Relaxed structures: Zr4ZnInC2

In Zr4ZnInC2, one Zn atom in 4 was replaced by Ga, Cd or Au. All runs used one cell of 32 atoms, in which the atoms and the lattice relaxed.

Zr4ZnInC2 (P-6m2), relaxed in PBEsol:
{"group": "P-6m2", "cell": {"a": 3.303, "c": 14.621}, "sites": [["C", "2i", "2/3", "1/3", 0.2436], ["In", "1d", "1/3", "2/3", 0.5], ["Zn", "1a", 0, 0, 0], ["Zr", "2g", 0, 0, 0.3282], ["Zr", "2h", "1/3", "2/3", 0.1574]]}

Zr4ZnInC2 (P-6m2), relaxed in r2SCAN+SOC:
{"group": "P-6m2", "cell": {"a": 3.337, "c": 14.725}, "sites": [["C", "2i", "2/3", "1/3", 0.2439], ["In", "1d", "1/3", "2/3", 0.5], ["Zn", "1a", 0, 0, 0], ["Zr", "2g", 0, 0, 0.3282], ["Zr", "2h", "1/3", "2/3", 0.1574]]}

Zr4ZnInC2 (P-6m2), relaxed in HSE06:
{"group": "P-6m2", "cell": {"a": 3.324, "c": 14.838}, "sites": [["C", "2i", "2/3", "1/3", 0.2457], ["In", "1d", "1/3", "2/3", 0.5], ["Zn", "1a", 0, 0, 0], ["Zr", "2g", 0, 0, 0.3288], ["Zr", "2h", "1/3", "2/3", 0.1606]]}

Zr4ZnInC2 (P-6m2), relaxed in HISS:
{"group": "P-6m2", "cell": {"a": 3.319, "c": 14.796}, "sites": [["C", "2i", "2/3", "1/3", 0.2458], ["In", "1d", "1/3", "2/3", 0.5], ["Zn", "1a", 0, 0, 0], ["Zr", "2g", 0, 0, 0.3289], ["Zr", "2h", "1/3", "2/3", 0.1604]]}

Ga substituting for Zn in Zr4ZnInC2 (P-6m2), 1 in 4, relaxed in r2SCAN:
{"group": "P-6m2", "cell": {"a": 6.684, "c": 14.672}, "sites": [["C", "2h", "1/3", "2/3", 0.2441], ["C", "6n", 0.3347, 0.1673, 0.2426], ["Ga", "1a", 0, 0, 0], ["In", "1f", "2/3", "1/3", 0.5], ["In", "3k", 0.1665, 0.333, 0.5], ["Zn", "3j", 0.0281, 0.5141, 0], ["Zr", "2g", 0, 0, 0.3276], ["Zr", "2i", "2/3", "1/3", 0.1548], ["Zr", "6n", 0.1669, 0.3337, 0.1571], ["Zr", "6n", 0.5001, 0.0001, 0.3277]]}

Ga substituting for Zn in Zr4ZnInC2 (P-6m2), 1 in 4, relaxed in PBEsol:
{"group": "P-6m2", "cell": {"a": 6.617, "c": 14.568}, "sites": [["C", "2h", "1/3", "2/3", 0.2437], ["C", "6n", 0.3348, 0.1674, 0.2426], ["Ga", "1a", 0, 0, 0], ["In", "1f", "2/3", "1/3", 0.5], ["In", "3k", 0.1666, 0.3331, 0.5], ["Zn", "3j", 0.0306, 0.5153, 0], ["Zr", "2g", 0, 0, 0.3278], ["Zr", "2i", "2/3", "1/3", 0.1545], ["Zr", "6n", 0.1664, 0.3328, 0.1573], ["Zr", "6n", 0.5001, 0.0002, 0.3277]]}

Ga substituting for Zn in Zr4ZnInC2 (P-6m2), 1 in 4, relaxed in r2SCAN+SOC:
{"group": "P-6m2", "cell": {"a": 6.684, "c": 14.668}, "sites": [["C", "2h", "1/3", "2/3", 0.2442], ["C", "6n", 0.3347, 0.1673, 0.2427], ["Ga", "1a", 0, 0, 0], ["In", "1f", "2/3", "1/3", 0.5], ["In", "3k", 0.1665, 0.3329, 0.5], ["Zn", "3j", 0.0285, 0.5142, 0], ["Zr", "2g", 0, 0, 0.3276], ["Zr", "2i", "2/3", "1/3", 0.1547], ["Zr", "6n", 0.1669, 0.3337, 0.1571], ["Zr", "6n", 0.5001, 0.0002, 0.3277]]}

Ga substituting for Zn in Zr4ZnInC2 (P-6m2), 1 in 4, relaxed in HSE06:
{"group": "P-6m2", "cell": {"a": 6.652, "c": 14.783}, "sites": [["C", "2h", "1/3", "2/3", 0.2452], ["C", "6n", 0.3338, 0.1669, 0.2445], ["Ga", "1a", 0, 0, 0], ["In", "1f", "2/3", "1/3", 0.5], ["In", "3k", 0.1668, 0.3336, 0.5], ["Zn", "3j", 0.0089, 0.5044, 0], ["Zr", "2g", 0, 0, 0.328], ["Zr", "2i", "2/3", "1/3", 0.1595], ["Zr", "6n", 0.0003, 0.5001, 0.3283], ["Zr", "6n", 0.1671, 0.3343, 0.1598]]}

Ga substituting for Zn in Zr4ZnInC2 (P-6m2), 1 in 4, relaxed in HISS:
{"group": "P-6m2", "cell": {"a": 6.645, "c": 14.737}, "sites": [["C", "2h", "1/3", "2/3", 0.2452], ["C", "6n", 0.3338, 0.1669, 0.2445], ["Ga", "1a", 0, 0, 0], ["In", "1f", "2/3", "1/3", 0.5], ["In", "3k", 0.1668, 0.3336, 0.5], ["Zn", "3j", 0.0102, 0.5051, 0], ["Zr", "2g", 0, 0, 0.3281], ["Zr", "2i", "2/3", "1/3", 0.1592], ["Zr", "6n", 0.0003, 0.5002, 0.3285], ["Zr", "6n", 0.1672, 0.3343, 0.1595]]}

Cd substituting for Zn in Zr4ZnInC2 (P-6m2), 1 in 4, relaxed in r2SCAN:
{"group": "P-6m2", "cell": {"a": 6.679, "c": 14.854}, "sites": [["C", "2h", "1/3", "2/3", 0.2473], ["C", "6n", 0.3342, 0.1671, 0.2456], ["Cd", "1a", 0, 0, 0], ["In", "1f", "2/3", "1/3", 0.5], ["In", "3k", 0.1663, 0.3326, 0.5], ["Zn", "3j", 0.0152, 0.5076, 0], ["Zr", "2g", 0, 0, 0.3293], ["Zr", "2i", "2/3", "1/3", 0.1583], ["Zr", "6n", 0.1681, 0.3361, 0.1614], ["Zr", "6n", 0.5007, 0.0014, 0.3297]]}

Cd substituting for Zn in Zr4ZnInC2 (P-6m2), 1 in 4, relaxed in PBEsol:
{"group": "P-6m2", "cell": {"a": 6.612, "c": 14.738}, "sites": [["C", "2h", "1/3", "2/3", 0.247], ["C", "6n", 0.3343, 0.1672, 0.2453], ["Cd", "1a", 0, 0, 0], ["In", "1f", "2/3", "1/3", 0.5], ["In", "3k", 0.1664, 0.3327, 0.5], ["Zn", "3j", 0.0165, 0.5083, 0], ["Zr", "2g", 0, 0, 0.3293], ["Zr", "2i", "2/3", "1/3", 0.1581], ["Zr", "6n", 0.1679, 0.3359, 0.1613], ["Zr", "6n", 0.5007, 0.0013, 0.3297]]}

Cd substituting for Zn in Zr4ZnInC2 (P-6m2), 1 in 4, relaxed in r2SCAN+SOC:
{"group": "P-6m2", "cell": {"a": 6.679, "c": 14.848}, "sites": [["C", "2h", "1/3", "2/3", 0.2473], ["C", "6n", 0.3342, 0.1671, 0.2456], ["Cd", "1a", 0, 0, 0], ["In", "1f", "2/3", "1/3", 0.5], ["In", "3k", 0.1663, 0.3326, 0.5], ["Zn", "3j", 0.0161, 0.5081, 0], ["Zr", "2g", 0, 0, 0.3294], ["Zr", "2i", "2/3", "1/3", 0.1582], ["Zr", "6n", 0.1681, 0.3361, 0.1615], ["Zr", "6n", 0.5007, 0.0014, 0.3298]]}

Cd substituting for Zn in Zr4ZnInC2 (P-6m2), 1 in 4, relaxed in HSE06:
{"group": "P-6m2", "cell": {"a": 6.652, "c": 14.95}, "sites": [["C", "2h", "1/3", "2/3", 0.2484], ["C", "6n", 0.3338, 0.1669, 0.2472], ["Cd", "1a", 0, 0, 0], ["In", "1f", "2/3", "1/3", 0.5], ["In", "3k", 0.1664, 0.3328, 0.5], ["Zn", "3j", 0.0095, 0.5047, 0], ["Zr", "2g", 0, 0, 0.3298], ["Zr", "2i", "2/3", "1/3", 0.162], ["Zr", "6n", 0.1678, 0.3356, 0.164], ["Zr", "6n", 0.5005, 0.001, 0.3302]]}

Cd substituting for Zn in Zr4ZnInC2 (P-6m2), 1 in 4, relaxed in HISS:
{"group": "P-6m2", "cell": {"a": 6.643, "c": 14.904}, "sites": [["C", "2h", "1/3", "2/3", 0.2483], ["C", "6n", 0.3338, 0.1669, 0.2473], ["Cd", "1a", 0, 0, 0], ["In", "1f", "2/3", "1/3", 0.5], ["In", "3k", 0.1664, 0.3328, 0.5], ["Zn", "3j", 0.0083, 0.5042, 0], ["Zr", "2g", 0, 0, 0.3299], ["Zr", "2i", "2/3", "1/3", 0.1618], ["Zr", "6n", 0.1678, 0.3357, 0.1638], ["Zr", "6n", 0.5005, 0.001, 0.3303]]}

Au substituting for Zn in Zr4ZnInC2 (P-6m2), 1 in 4, relaxed in r2SCAN:
{"group": "P-6m2", "cell": {"a": 6.678, "c": 14.69}, "sites": [["Au", "1a", 0, 0, 0], ["C", "2h", "1/3", "2/3", 0.2424], ["C", "6n", 0.3305, 0.1652, 0.2438], ["In", "1f", "2/3", "1/3", 0.5], ["In", "3k", 0.1667, 0.3334, 0.5], ["Zn", "3j", 0.5193, 0.0386, 0], ["Zr", "2g", 0, 0, 0.3277], ["Zr", "2i", "2/3", "1/3", 0.1602], ["Zr", "6n", 0.0007, 0.5003, 0.3279], ["Zr", "6n", 0.1672, 0.3343, 0.155]]}

Au substituting for Zn in Zr4ZnInC2 (P-6m2), 1 in 4, relaxed in PBEsol:
{"group": "P-6m2", "cell": {"a": 6.607, "c": 14.585}, "sites": [["Au", "1a", 0, 0, 0], ["C", "2h", "1/3", "2/3", 0.2424], ["C", "6n", 0.3309, 0.1655, 0.2436], ["In", "1f", "2/3", "1/3", 0.5], ["In", "3k", 0.1667, 0.3334, 0.5], ["Zn", "3j", 0.5167, 0.0334, 0], ["Zr", "2g", 0, 0, 0.3279], ["Zr", "2i", "2/3", "1/3", 0.1598], ["Zr", "6n", 0.0007, 0.5003, 0.328], ["Zr", "6n", 0.167, 0.334, 0.1551]]}

Au substituting for Zn in Zr4ZnInC2 (P-6m2), 1 in 4, relaxed in r2SCAN+SOC:
{"group": "P-6m2", "cell": {"a": 6.678, "c": 14.668}, "sites": [["Au", "1a", 0, 0, 0], ["C", "2h", "1/3", "2/3", 0.2421], ["C", "6n", 0.3305, 0.1653, 0.2437], ["In", "1f", "2/3", "1/3", 0.5], ["In", "3k", 0.1667, 0.3335, 0.5], ["Zn", "3j", 0.5188, 0.0377, 0], ["Zr", "2g", 0, 0, 0.3277], ["Zr", "2i", "2/3", "1/3", 0.16], ["Zr", "6n", 0.0009, 0.5004, 0.3278], ["Zr", "6n", 0.1669, 0.3337, 0.1545]]}

Au substituting for Zn in Zr4ZnInC2 (P-6m2), 1 in 4, relaxed in HSE06:
{"group": "P-6m2", "cell": {"a": 6.645, "c": 14.798}, "sites": [["Au", "1a", 0, 0, 0], ["C", "2h", "1/3", "2/3", 0.2449], ["C", "6n", 0.3317, 0.1658, 0.2453], ["In", "1f", "2/3", "1/3", 0.5], ["In", "3k", 0.1666, 0.3333, 0.5], ["Zn", "3j", 0.5098, 0.0196, 0], ["Zr", "2g", 0, 0, 0.3284], ["Zr", "2i", "2/3", "1/3", 0.1615], ["Zr", "6n", 0.0001, 0.5, 0.3285], ["Zr", "6n", 0.167, 0.334, 0.1588]]}

Au substituting for Zn in Zr4ZnInC2 (P-6m2), 1 in 4, relaxed in HISS:
{"group": "P-6m2", "cell": {"a": 6.636, "c": 14.778}, "sites": [["Au", "1a", 0, 0, 0], ["C", "2h", "1/3", "2/3", 0.2453], ["C", "6n", 0.3322, 0.1661, 0.2457], ["In", "1f", "2/3", "1/3", 0.5], ["In", "3k", 0.1666, 0.3331, 0.5], ["Zn", "3j", 0.5067, 0.0133, 0], ["Zr", "2g", 0, 0, 0.3288], ["Zr", "2i", "2/3", "1/3", 0.1613], ["Zr", "6n", 0.0001, 0.5001, 0.3288], ["Zr", "6n", 0.1666, 0.3332, 0.1591]]}
